Computed properties of Mg2CdAs2O8 (P-1)

Mg2CdAs2O8 was modelled from Mg2CuAs2O8 (P-1) by replacing Cu by Cd.

Method
VASP relaxed the cell in PBEsol, with PBE PAW potentials (O, Mg, As, Cd), a 520 eV cutoff, Gaussian smearing of 0.02 eV. That geometry also served for the hybrid HSE06 (VASP). A copy was also relaxed with the machine-learned potential PET-OMat-S.

Computing times, on virtual CPUs of a shared Intel Xeon server
Method | k-points | One run
PBEsol (VASP) | 5×5×4 | 2.2 min on 2 CPUs
r2SCAN (VASP) | 5×5×4 | 3.1 min on 4 CPUs
MS-B86bl (VASP) | 5×5×4 | 3.5 min on 4 CPUs
HSE06 (VASP) | 3×3×2 | 1.9 min on 12 CPUs
MN12-SX (VASP) | 3×3×2 | 1.7 min on 12 CPUs
PET-OMat-S | n/a | under 1 s on 1 CPU
One run is the wall time to compute the 13-atom cell from scratch, at fixed geometry with those k-points, plus any analysis of its bands, orbitals and charges, which differs between methods.

Structure
{"space_group": "P-1 (No. 2)", "abc_angstrom": [5.371, 5.407, 6.625], "angles": [73.01, 86.47, 66.18], "sites": [["O", "2i", 0.1059, 0.7085, 0.6698], ["O", "2i", 0.2541, 0.2214, 0.0113], ["O", "2i", 0.3441, 0.5962, 0.1905], ["O", "2i", 0.3995, 0.1633, 0.6193], ["Mg", "2i", 0.2891, 0.2311, 0.3144], ["Cd", "1a", 0, 0, 0], ["As", "2i", 0.6482, 0.6187, 0.2256]]}

Mg has 5 O at 2.01 to 2.05 Å; Cd has 4 O at 2.16 to 2.28 Å; As has 4 O at 1.69 to 1.72 Å.

Stability
At 0 K, PET-OMat-S finds it unstable, with imaginary vibration at the zone centre (down to 44i cm⁻¹).

Properties
Property | Method and value
Band gap (eV) | PBEsol gives 2.60, HSE06 gives 4.49
Formation energy (eV/atom) | PBEsol gives −1.820
Volume per atom (Å³) | PBEsol gives 12.92, PET-OMat-S gives 13.50
Bulk modulus (GPa) | PET-OMat-S gives 68
Harmonic-mean electron mass (m_e) | PBEsol gives 0.380

In PBEsol the gap is indirect; the valence edge is mainly O p.